Cubic Sc2MnNi20C6 from first principles

The starting structure is that of Sc3Ni20B6 (Fm-3m), with the Sc on one of its sites replaced by Mn, and B replaced by C.

Method
VASP relaxed the atoms and the lattice in PBE, with PBE PAW potentials (C, Sc_sv, Mn_pv, Ni_pv), a 520 eV cutoff, Gaussian smearing of 0.1 eV and 5×5×5 k-points along the computed cell's own vectors. The spins are collinear and spin–orbit coupling is left out, so no moment has an orbital part. An atom's moment is the part within a sphere round it, so the atoms' moments needn't add up to the cell's. In a test, such moments on V to Ni lay typically 0.2 to 0.4 μB from measured ordered moments.

Computing times, on virtual CPUs of a shared Intel Xeon server
Method | k-points | Work | Runs | Total CPU time
PBE (VASP) | 5×5×5 | 1 cell of 29 atoms, relaxed | 2 | 83 min
A total includes any relaxation, mostly from another method's geometry, and further runs for band edges, spin states, other properties or references, whose cells and meshes can differ.

The PBE formation energy is against the pure elements, each relaxed by the same method, and has no fitted corrections. In a test on known compounds, such values lay typically 0.05 eV per atom from measured enthalpies, and over 0.18 in one case of ten. It doesn't show whether the crystal is stable against other compounds.

Structure
The crystal is cubic (Fm-3m). Its 29-atom cell in extended XYZ format, in Å:
29
Lattice="0 5.2361 5.2361 5.2361 0 5.2361 5.2361 5.2361 0" pbc="T T T"
C 5.236 5.236 7.697
C 5.236 2.776 5.236
C 2.776 5.236 5.236
C 5.236 5.236 2.776
C 5.236 7.697 5.236
C 7.697 5.236 5.236
Sc 7.854 7.854 7.854
Sc 2.618 2.618 2.618
Mn 0 0 0
Ni 4.047 4.047 6.426
Ni 4.047 6.426 4.047
Ni 6.426 4.047 4.047
Ni 6.426 6.426 6.426
Ni 6.425 6.425 4.047
Ni 6.425 4.047 6.425
Ni 4.047 6.425 6.425
Ni 4.047 4.047 4.047
Ni 1.779 1.779 0
Ni 1.779 5.236 3.457
Ni 5.236 1.779 3.457
Ni 1.779 3.457 5.236
Ni 1.779 0 1.779
Ni 5.236 3.457 1.779
Ni 3.457 1.779 5.236
Ni 3.457 5.236 1.779
Ni 0 1.779 1.779
Ni 3.457 3.457 0
Ni 3.457 0 3.457
Ni 0 3.457 3.457

Spin moments in μB, in the same order of atoms:
PBE: 0.00 0.00 0.00 0.00 0.00 0.00 −0.02 −0.02 3.33 0.04 0.04 0.04 0.04 0.04 0.04 0.04 0.04 0.09 0.09 0.09 0.09 0.09 0.09 0.09 0.09 0.09 0.09 0.09 0.09

Results
Net spin moment of the 29-atom cell: PBE gives 4.70 μB
Formation energy: PBE gives −0.034 eV/atom
Volume: PBE gives 9.90 Å³ per atom

In PBE the state given has parallel spins, and no gap or one of under 0.1 eV. Its spins started with sizes of 4 μB on Mn and 1.5 μB on Ni. The crystal was relaxed from a start with parallel spins. No other order was tried, so the true one is left open. The relaxation kept the symmetry of the atoms and their starting spins. Any distortions of under 0.02 Å were then averaged out.